Relaxed structures: Ba3Ti2S7

In Ba3Ti2S7, one S atom in 14 (site 3 of 3) was replaced by P, Cl or Te. All runs used one cell of 24 atoms, in which the atoms and the lattice relaxed.

Ba3Ti2S7 (I4/mmm), relaxed in HSE06:
{"group": "I4/mmm", "cell": {"a": 4.783, "c": 25.184}, "sites": [["Ba", "2a", 0, 0, 0], ["Ba", "4e", 0, 0, 0.1808], ["S", "2b", 0, 0, 0.5], ["S", "4e", 0, 0, 0.3063], ["S", "8g", 0, 0.5, 0.0952], ["Ti", "4e", 0, 0, 0.4014]]}

Ba3Ti2S7 (I4/mmm), relaxed in revPBE0:
{"group": "I4/mmm", "cell": {"a": 4.81, "c": 25.344}, "sites": [["Ba", "2a", 0, 0, 0], ["Ba", "4e", 0, 0, 0.1806], ["S", "2b", 0, 0, 0.5], ["S", "4e", 0, 0, 0.3066], ["S", "8g", 0, 0.5, 0.0953], ["Ti", "4e", 0, 0, 0.4014]]}

P substituting for S (site 3 of 3) in Ba3Ti2S7 (I4/mmm), 1 in 14, relaxed in r2SCAN:
24
Lattice="4.7929 4.8088 0 4.7931 -4.809 0 -2.3965 -2.4044 -12.689" pbc="T T T"
P 2.397 -4.809 -10.32
S 0 -2.404 -10.276
S 4.793 -2.405 -10.273
S 2.397 0 -10.313
Ti 4.764 -4.807 -10.168
Ti 4.823 -0.002 -10.168
Ba 2.394 -2.349 -8.066
Ba 2.399 2.348 -8.066
S 4.746 -4.806 -7.753
S 4.84 -0.003 -7.753
S 2.363 -2.389 -4.919
S 2.43 2.389 -4.919
Ba -0.009 -0.013 -4.592
Ba 4.802 0.013 -4.592
Ti 2.411 -2.401 -2.481
S 4.793 -2.405 -2.46
Ti 7.176 -2.408 -2.481
S 2.397 0 -2.411
S 7.19 0 -2.426
S 4.793 2.404 -2.362
S 2.46 -2.41 -0.015
S 7.126 -2.399 -0.015
Ba 4.794 0.056 -0.031
Ba 4.792 4.753 -0.031

P substituting for S (site 3 of 3) in Ba3Ti2S7 (I4/mmm), 1 in 14, relaxed in PBEsol:
24
Lattice="4.7308 4.7445 0 4.7314 -4.745 0 -2.3654 -2.3722 -12.4802" pbc="T T T"
P 2.366 -4.745 -10.161
S 2.366 0 -10.151
S 0 -2.372 -10.111
S 4.731 -2.373 -10.108
Ti 4.715 -4.743 -10.007
Ti 4.747 -0.002 -10.007
Ba 2.362 -2.325 -7.947
Ba 2.369 2.324 -7.947
S 4.675 -4.741 -7.608
S 4.787 -0.004 -7.608
S 2.322 -2.356 -4.855
S 2.409 2.356 -4.855
Ba -0.008 -0.016 -4.508
Ba 4.739 0.016 -4.508
Ti 2.378 -2.369 -2.448
S 4.731 -2.373 -2.421
Ti 7.084 -2.376 -2.448
S 2.366 0 -2.363
S 7.097 0 -2.378
S 4.731 2.372 -2.304
S 2.441 -2.378 -0.004
S 7.021 -2.368 -0.004
Ba 4.732 0.049 -0.025
Ba 4.73 4.695 -0.025

P substituting for S (site 3 of 3) in Ba3Ti2S7 (I4/mmm), 1 in 14, relaxed in HSE06:
24
Lattice="4.7766 4.7846 0 4.7766 -4.7846 0 -2.3883 -2.3923 -12.6512" pbc="T T T"
P 2.388 -4.785 -10.285
S 4.777 -2.392 -10.25
S 2.388 0 -10.285
S 0 -2.392 -10.247
Ti 4.754 -4.785 -10.127
Ti 4.8 0 -10.127
Ba 2.388 -2.333 -8.04
Ba 2.388 2.333 -8.04
S 4.756 -4.781 -7.742
S 4.797 -0.003 -7.742
S 2.374 -2.383 -4.891
S 2.402 2.383 -4.891
Ba 4.77 -4.788 -4.576
Ba 4.783 0.004 -4.576
Ti 2.397 -2.39 -2.459
Ti 7.156 -2.394 -2.459
S 4.777 -2.392 -2.433
S 2.388 0 -2.41
S 7.165 0 -2.415
S 4.777 2.392 -2.395
S 2.418 -2.392 -0.023
S 7.135 -2.393 -0.023
Ba 4.777 0.055 -0.038
Ba 4.776 4.729 -0.038

Cl substituting for S (site 3 of 3) in Ba3Ti2S7 (I4/mmm), 1 in 14, relaxed in r2SCAN:
24
Lattice="4.8333 4.7915 0 4.8333 -4.7915 0 -2.4167 -2.3958 -12.6489" pbc="T T T"
S 0.057 -4.791 -12.605
S 4.776 -4.792 -12.605
Cl 2.417 -4.792 -10.196
S 0 -2.396 -10.222
S 4.833 -2.396 -10.225
Ti 0.134 0 -10.198
S 2.417 0 -10.242
Ti 4.699 0 -10.198
Ba 2.417 -2.394 -8.037
Ba 2.417 2.394 -8.037
S 4.829 -4.79 -7.739
S 4.838 -0.002 -7.739
S 2.4 -2.396 -4.918
S 2.433 2.396 -4.918
Ba 0 -0.011 -4.566
Ba 4.834 0.011 -4.566
Ti 2.425 -2.396 -2.527
Ti 7.241 -2.396 -2.527
S 4.833 -2.396 -2.413
S 2.417 0 -2.404
S 7.25 0 -2.403
S 4.833 2.396 -2.352
Ba 0 -0.017 -0.073
Ba 4.833 0.017 -0.073

Cl substituting for S (site 3 of 3) in Ba3Ti2S7 (I4/mmm), 1 in 14, relaxed in PBEsol:
24
Lattice="4.7658 4.7312 0 4.7658 -4.7312 0 -2.3829 -2.3656 -12.4547" pbc="T T T"
S 0.061 -4.732 -12.424
S 4.705 -4.731 -12.424
S 0 -2.366 -10.077
S 4.766 -2.366 -10.077
S 2.383 0 -10.088
Cl 2.383 -4.731 -10.038
Ti 0.121 0 -10.029
Ti 4.645 0 -10.029
Ba 2.383 -2.359 -7.917
Ba 2.383 2.359 -7.917
S 4.762 -4.73 -7.605
S 4.77 -0.001 -7.605
S 2.365 -2.364 -4.861
S 2.401 2.364 -4.861
Ba 0 -0.012 -4.489
Ba 4.766 0.012 -4.489
Ti 2.394 -2.365 -2.474
Ti 7.138 -2.366 -2.474
S 4.766 -2.366 -2.374
S 2.383 0 -2.367
S 7.149 0 -2.369
S 4.766 2.366 -2.308
Ba 0 -0.026 -0.081
Ba 4.766 0.026 -0.081

Cl substituting for S (site 3 of 3) in Ba3Ti2S7 (I4/mmm), 1 in 14, relaxed in HSE06:
24
Lattice="4.813 4.7725 0 4.8128 -4.7723 0 -2.4065 -2.3862 -12.5975" pbc="T T T"
S 0.061 -4.77 -12.555
S 4.752 -4.775 -12.555
S 0 -2.386 -10.179
S 4.813 -2.386 -10.185
Ti 0.135 0 -10.151
S 2.406 0 -10.207
Ti 4.678 0 -10.151
Cl 2.406 -4.772 -10.149
Ba 2.407 -2.378 -8.008
Ba 2.406 2.378 -8.008
S 0.003 0.003 -7.718
S 4.81 -0.003 -7.718
S 2.388 -2.388 -4.889
S 2.425 2.388 -4.889
Ba 0 -0.011 -4.544
Ba 4.813 0.011 -4.544
Ti 2.416 -2.386 -2.515
Ti 7.21 -2.386 -2.515
S 4.813 -2.386 -2.407
S 2.406 0 -2.399
S 7.219 0 -2.396
S 4.813 2.386 -2.342
Ba 0 -0.02 -0.076
Ba 4.813 0.02 -0.076

Te substituting for S (site 3 of 3) in Ba3Ti2S7 (I4/mmm), 1 in 14, relaxed in r2SCAN (doubtful):
24
Lattice="4.9571 4.7946 0 4.9524 -4.7897 0 -2.4785 -2.3973 -12.7143" pbc="T T T"
Te 2.475 -4.791 -10.6
S -0.001 -2.396 -10.251
S 4.954 -2.394 -10.204
S 2.477 0.001 -10.228
Ti 0.156 -0.002 -10.089
Ti 4.799 0.004 -10.089
Ba 2.476 -2.398 -8.029
Ba 7.432 -2.389 -8.029
S 0.014 -0.026 -7.741
S 4.94 0.029 -7.741
S 2.577 -2.392 -4.927
S 7.33 -2.396 -4.927
Ba 4.959 -4.731 -4.574
Ba 4.948 -0.056 -4.574
S 4.956 2.399 -2.607
S 7.432 0.004 -2.459
Ti 2.474 -2.398 -2.442
S 2.477 0.001 -2.44
Ti 2.481 2.4 -2.442
S 4.954 -2.394 -2.285
Ba 4.951 0.137 -0.193
Ba 4.961 4.66 -0.193
S 2.687 2.414 -0.039
S 7.225 2.383 -0.039

Te substituting for S (site 3 of 3) in Ba3Ti2S7 (I4/mmm), 1 in 14, relaxed in PBEsol:
24
Lattice="4.8929 4.7405 0 4.8837 -4.731 0 -2.4464 -2.3703 -12.4943" pbc="T T T"
Te 2.44 -4.733 -10.47
S -0.002 -2.368 -10.084
S 4.886 -2.363 -10.025
S 2.444 0.002 -10.036
Ti 0.156 -0.001 -9.928
Ti 4.732 0.006 -9.928
Ba 2.439 -2.382 -7.906
Ba 7.334 -2.344 -7.906
S -0.014 -0.034 -7.587
S 4.903 0.038 -7.587
S 2.559 -2.356 -4.85
S 7.213 -2.37 -4.85
Ba 4.892 -4.665 -4.489
Ba 4.88 -0.061 -4.489
S 4.891 2.373 -2.568
Ti 2.445 -2.368 -2.406
Ti 7.327 -2.358 -2.406
S 2.444 0.002 -2.38
S 7.332 0.007 -2.408
S 4.886 -2.363 -2.216
Ba 4.884 0.162 -0.196
Ba 4.898 4.583 -0.196
S 2.663 2.393 -0.015
S 7.119 2.353 -0.015

Te substituting for S (site 3 of 3) in Ba3Ti2S7 (I4/mmm), 1 in 14, relaxed in HSE06:
24
Lattice="4.9313 4.7773 0 4.9257 -4.7713 0 -2.4657 -2.3886 -12.6664" pbc="T T T"
Te 2.461 -4.773 -10.561
S -0.001 -2.387 -10.213
S 4.927 -2.384 -10.167
S 2.464 0.001 -10.19
Ti 0.155 -0.002 -10.035
Ti 4.774 0.005 -10.035
Ba 2.462 -2.388 -8.005
Ba 7.392 -2.38 -8.005
S 0.016 -0.026 -7.715
S 4.913 0.029 -7.715
S 2.575 -2.382 -4.896
S 7.279 -2.387 -4.896
Ba 4.934 -4.701 -4.554
Ba 4.921 -0.067 -4.554
S 4.93 2.39 -2.616
S 7.393 0.004 -2.457
Ti 2.46 -2.389 -2.426
S 2.464 0.001 -2.435
Ti 2.469 2.392 -2.426
S 4.927 -2.384 -2.265
Ba 4.924 0.143 -0.194
Ba 4.935 4.638 -0.194
S 2.674 2.405 -0.055
S 7.186 2.375 -0.055

Te substituting for S (site 3 of 3) in Ba3Ti2S7 (I4/mmm), 1 in 14, relaxed in revPBE0:
24
Lattice="4.9892 4.8354 0 4.9817 -4.8276 0 -2.4946 -2.4177 -12.6588" pbc="T T T"
Te 2.489 -4.83 -10.711
S -0.002 -2.416 -10.167
S 4.984 -2.412 -10.091
S 2.493 0.002 -10.122
Ti 0.128 -0.006 -10.009
Ti 4.857 0.01 -10.009
Ba 2.486 -2.467 -8.046
Ba 7.481 -2.357 -8.046
S 4.901 -4.872 -7.717
S 5.066 0.048 -7.717
S 2.638 -2.395 -4.891
S 7.329 -2.428 -4.891
Ba 4.992 -4.731 -4.53
Ba 4.975 -0.092 -4.53
S 4.987 2.42 -2.655
S 7.478 0.006 -2.461
Ti 2.492 -2.417 -2.425
Ti 7.475 -2.406 -2.425
S 2.493 0.002 -2.416
S 4.984 -2.412 -2.227
Ba 4.977 0.182 -0.201
Ba 4.998 4.658 -0.201
S 2.739 2.445 -0.05
S 7.236 2.395 -0.05
